MnTiO3 (Imma)

This crystal was modelled from ZnTiO3 (Imma; itself made from CaTiO3 by substitution) by replacing Zn by Mn.

Method
Structure relaxed by PBEsol in the program GPAW. Also run on that structure: PBEsol+U (VASP; U = 4.2 eV on Ti d, U = 4 eV on Mn d, U = 5 eV on Zn d). Relaxed separately: the machine-learned potential CHGNet 0.3.0.

Computing times, on virtual CPUs of a shared server
Method | k-points | One run
PBEsol (GPAW) | 6×6×6 | 2.1 min on 8 CPUs
PBEsol+U (VASP) | 6×6×6 | not given
r2SCAN (Quantum ESPRESSO) | 6×6×6 | not given
CHGNet 0.3.0 | n/a | under 1 s on 1 CPU
One run is the wall time to compute the 10-atom cell from scratch, at fixed geometry with those k-points, plus any analysis of its bands, orbitals and charges, which differs between methods.

A machine-learned potential finds that this structure, once disturbed, distorts and gains at least 8 meV per atom. The formation energy's elemental references include antiferromagnetic fcc Mn. Bulk MnTiO3 was computed with parallel spins. At its relaxed geometry under PBEsol, one antiparallel start ends about 50 meV per magnetic atom lower, so the moment, gap and stability given are not the ground state's.

Structure
Orthorhombic, Imma (No. 74), with a = 5.457 Å, b = 7.435 Å, c = 5.118 Å
O 8g (1/4, 0.073, 3/4), 4e (0, 1/4, 0.359)
Ti 4b (0, 0, 1/2)
Mn 4e (0, 3/4, 0.035)

Properties
Property | Method and value
Band gap (eV) | PBEsol gives 0.26, PBEsol+U gives 1.76
Formation energy (eV/atom) | PBEsol gives −2.311
Spin moment per atom (μB) | PBEsol gives 1.00, PBEsol+U gives 1.00
Volume per atom (Å³) | PBEsol gives 10.38, CHGNet 0.3.0 gives 10.77
Harmonic-mean electron mass (m_e) | PBEsol+U gives 0.903

The PBEsol gap is so narrow that the bands may be crossed or inverted.

Experiment
A sample of this composition has been made, with a cell that fits R-3 (Maurya et al., 2017).

Stability
At 0 K, CHGNet 0.3.0 finds it unstable against strain.